Relaxed structures: Y2RuZnC

Superlattices of Y2RuZnC and Y2RuZnB were built with (110) interfaces. Each has n planes of C and then n of B, and n was varied. Indices refer to the conventional cell of the ordered crystal (P4/mmm). Each stands free: its atoms and lattice relaxed, so the two kinds of layer share one in-plane lattice. The two pure crystals are given unstrained, in the same structure.

Y4Ru2Zn2BC (P4/mmm), 1 + 1 superlattice, unstable to distortion according to a learned potential, relaxed in PBEsol:
{"group": "P4/mmm", "cell": {"a": 7.0, "c": 3.875}, "sites": [["B", "1b", 0, 0, 0.5], ["C", "1d", 0.5, 0.5, 0.5], ["Ru", "1a", 0, 0, 0], ["Ru", "1c", 0.5, 0.5, 0], ["Y", "4k", 0.2533, 0.2533, 0.5], ["Zn", "2f", 0, 0.5, 0]]}

Y4Ru2Zn2BC (Pmma), 2 + 2 superlattice, unstable to distortion according to a learned potential, relaxed in PBEsol:
{"group": "Pmma", "cell": {"a": 6.994, "b": 3.874, "c": 14.012}, "sites": [["B", "2f", 0.25, 0.5, 0.3718], ["C", "2f", 0.25, 0.5, 0.8782], ["Ru", "2e", 0.25, 0, 0.3715], ["Ru", "2e", 0.25, 0, 0.8779], ["Y", "2b", 0, 0.5, 0], ["Y", "2d", 0, 0.5, 0.5], ["Y", "4j", 0.0061, 0.5, 0.7535], ["Zn", "2e", 0.25, 0, 0.1289], ["Zn", "2e", 0.25, 0, 0.6226]]}

Y2RuZnB (P4/mmm), unstable to distortion according to a learned potential, relaxed in PBEsol:
{"group": "P4/mmm", "cell": {"a": 5.01, "c": 3.894}, "sites": [["B", "1b", 0, 0, 0.5], ["Ru", "1a", 0, 0, 0], ["Y", "2e", 0, 0.5, 0.5], ["Zn", "1c", 0.5, 0.5, 0]]}
